Relaxed structures: Au7Ag2

One point defect at a time was put into Au7Ag2: Ag vacancy; Au vacancy (next to 2 Ag and 10 Au); Ar interstitial. The perfect cell has 27 atoms. Its lattice was held, and the atoms relaxed.

Au7Ag2 (P-31m), relaxed in PBEsol:
{"group": "P-31m", "cell": {"a": 4.971, "c": 7.107}, "sites": [["Ag", "2c", "1/3", "2/3", 0], ["Au", "1a", 0, 0, 0], ["Au", "6k", 0, 0.3338, 0.331]]}

A neutral Ag vacancy in Au7Ag2 (P-31m), 27-atom cell, relaxed in r2SCAN:
{"group": "R32", "cell": {"a": 8.69, "c": 21.645}, "sites": [["Ag", "6c", 0, 0, 0.3333], ["Ag", "9d", 0, 0.3251, 0], ["Au", "9d", 0, 0.6688, 0], ["Au", "18f", 0.1082, 0.8896, 0.8917], ["Au", "18f", 0.1096, 0.2215, 0.2234], ["Au", "18f", 0.1103, 0.5549, 0.2234]]}

A neutral Ag vacancy in Au7Ag2 (P-31m), 27-atom cell, relaxed in PBEsol:
{"group": "R32", "cell": {"a": 8.61, "c": 21.321}, "sites": [["Ag", "6c", 0, 0, 0.1668], ["Ag", "9e", 0, 0.3263, 0.5], ["Au", "9e", 0, 0.6689, 0.5], ["Au", "18f", 0.1087, 0.8897, 0.3914], ["Au", "18f", 0.11, 0.2217, 0.723], ["Au", "18f", 0.1104, 0.555, 0.7232]]}

A neutral Au vacancy (next to 2 Ag and 10 Au) in Au7Ag2 (P-31m), 27-atom cell, relaxed in r2SCAN:
26
Lattice="-7.5258 4.345 0 -7.5258 -4.345 0 5.0172 0 7.215" pbc="T T T"
Ag -5.037 -2.915 0.045
Ag -7.522 -1.45 0.005
Ag -2.511 -1.449 0.002
Au -10.051 0 0.013
Au -5.012 0 0.008
Au 0.016 0 0.032
Ag -7.522 1.45 0.005
Ag -2.511 1.449 0.002
Ag -5.037 2.915 0.045
Au -8.293 -2.93 2.378
Au -5.851 -1.508 2.39
Au -10.918 -1.423 2.389
Au -8.357 0 2.39
Au -3.334 0 2.372
Au -10.918 1.423 2.389
Au -5.851 1.508 2.39
Au -8.293 2.93 2.378
Au -1.672 -2.899 4.829
Au -4.187 -1.452 4.822
Au 0.845 -1.429 4.789
Au -6.702 0 4.84
Au -1.668 0 4.82
Au 3.31 0 4.774
Au 0.845 1.429 4.789
Au -4.187 1.452 4.822
Au -1.672 2.899 4.829

A neutral Au vacancy (next to 2 Ag and 10 Au) in Au7Ag2 (P-31m), 27-atom cell, relaxed in PBEsol:
26
Lattice="-7.4568 4.3052 0 -7.4568 -4.3052 0 4.9712 0 7.1071" pbc="T T T"
Ag -4.99 -2.888 0.04
Ag -7.453 -1.437 0.004
Ag -2.487 -1.436 0.002
Au -9.957 0 0.011
Au -4.967 0 0.007
Au 0.016 0 0.029
Ag -7.453 1.437 0.004
Ag -2.487 1.436 0.002
Ag -4.99 2.888 0.04
Au -8.226 -2.9 2.348
Au -3.305 0 2.344
Au -8.226 2.9 2.348
Au -5.798 -1.488 2.357
Au -10.813 -1.412 2.358
Au -8.282 0 2.357
Au -10.813 1.412 2.358
Au -5.798 1.488 2.357
Au -4.148 -1.438 4.747
Au 0.839 -1.415 4.716
Au -1.653 0 4.747
Au 3.284 0 4.707
Au -4.148 1.438 4.747
Au 0.839 1.415 4.716
Au -1.656 -2.871 4.753
Au -6.638 0 4.76
Au -1.656 2.871 4.753

A neutral Ar interstitial in Au7Ag2 (P-31m), 27-atom cell, relaxed in r2SCAN:
28
Lattice="-7.5258 4.345 0 -7.5258 -4.345 0 5.0172 0 7.215" pbc="T T T"
Ag -5.001 -2.893 0.044
Ag -7.548 -1.422 0.044
Au -0.005 0.012 0.028
Ag -2.517 1.439 0.039
Ag -5.039 2.896 0.039
Au -5.036 -0.012 0.067
Ar -9.164 1.528 1.191
Au -8.41 -2.877 2.329
Au -13.356 -0.021 2.329
Au -10.853 -1.397 2.396
Au -5.854 -1.428 2.365
Au -3.337 -0.004 2.419
Au -5.879 1.463 2.419
Au -3.668 -2.888 2.727
Au -8.211 -0.265 2.727
Au -0.664 -1.129 2.774
Au 0.817 1.436 4.836
Au -1.677 -2.884 4.855
Au -4.17 -1.418 4.872
Au -6.687 0.035 4.872
Au -1.734 0.006 4.903
Au -4.186 1.461 4.852
Au -6.672 2.857 4.903
Au -1.718 2.901 4.876
Au -4.173 4.318 4.876
Ag 2.343 -1.147 7.04
Au -5.199 -0.295 7.041
Ag -2.183 1.466 7.04

A neutral Ar interstitial in Au7Ag2 (P-31m), 27-atom cell, relaxed in PBEsol:
28
Lattice="-7.4568 4.3052 0 -7.4568 -4.3052 0 4.9712 0 7.1071" pbc="T T T"
Au -0.003 0.016 0.041
Ag -4.959 -2.866 0.05
Ag -7.477 -1.412 0.05
Au -4.994 -0.019 0.077
Ag -2.481 1.432 0.058
Ag -4.994 2.883 0.058
Ar -9.077 1.519 1.098
Au -8.315 -2.85 2.347
Au -13.242 -0.005 2.347
Au -10.764 -1.403 2.376
Au -5.807 -1.427 2.368
Au -3.311 -0.004 2.391
Au -5.822 1.447 2.391
Au -3.587 -2.862 2.639
Au -8.16 -0.223 2.639
Au -0.682 -1.161 2.683
Au -1.662 -2.858 4.794
Au -4.136 -1.421 4.79
Au -6.638 0.023 4.79
Au -1.708 -0.001 4.812
Au 3.325 -0.014 4.79
Au -4.151 1.442 4.78
Au 0.81 1.423 4.798
Au -6.621 2.836 4.812
Au -1.693 2.883 4.79
Ag 2.314 -1.122 6.93
Au -5.151 -0.29 6.945
Ag -2.147 1.453 6.93
